Orthorhombic AsTe2I from first principles

AsTe2I was derived from AuTe2I (Pmma) by replacing Au by As.

Method
VASP relaxed the cell in PBEsol, with PBE PAW potentials (As, Te, I), a 450 eV cutoff, Gaussian smearing of 0.1 eV. A copy was also relaxed with the machine-learned potential PET-MAD-S 1.6.

Computing times, on virtual CPUs of a shared server
Method | k-points | One run
PBEsol (VASP) | 3×9×8 | 2.9 min on 1 CPU
PET-MAD-S 1.6 | n/a | under 1 s on 1 CPU
One run is the wall time to compute the 8-atom cell from scratch, at fixed geometry with those k-points, plus any analysis of its bands, orbitals and charges, which differs between methods.

The cell's proportions changed by 30% as it relaxed. A machine-learned potential finds that this structure, once disturbed, distorts and gains at least 16 meV per atom. The density of states is a broadened average over interpolated bands, and can be 20% or more from the value at the Fermi level itself. The formation energy's elemental references include the I2 molecule.

Properties
Formation energy (eV/atom): PBEsol gives −0.067, PET-MAD-S 1.6 gives −0.060
Volume per atom (Å³): PBEsol gives 31.11, PET-MAD-S 1.6 gives 33.59
Bulk modulus (GPa): PET-MAD-S 1.6 gives 26
Density of states at E_F (states/eV per atom): PBEsol gives 0.38

It has no band gap in PBEsol, and the states at the Fermi level are mainly Te p.

Stability
At 0 K, PET-MAD-S 1.6 finds it unstable, with imaginary vibration at the zone centre (down to 28i cm⁻¹).

Structure
The crystal is orthorhombic (Pmma). Its primitive cell in fractional coordinates:
a, b, c = 11.198, 4.001, 5.554 Å; α, β, γ = 90°, 90°, 90°
Te 0.5892 0.5 0.1675
Te 0.4108 0.5 0.8325
Te 0.9108 0.5 0.1675
Te 0.0892 0.5 0.8325
I 0.25 0 0.3569
I 0.75 0 0.6431
As 0.5 0 0.5
As 0 0 0.5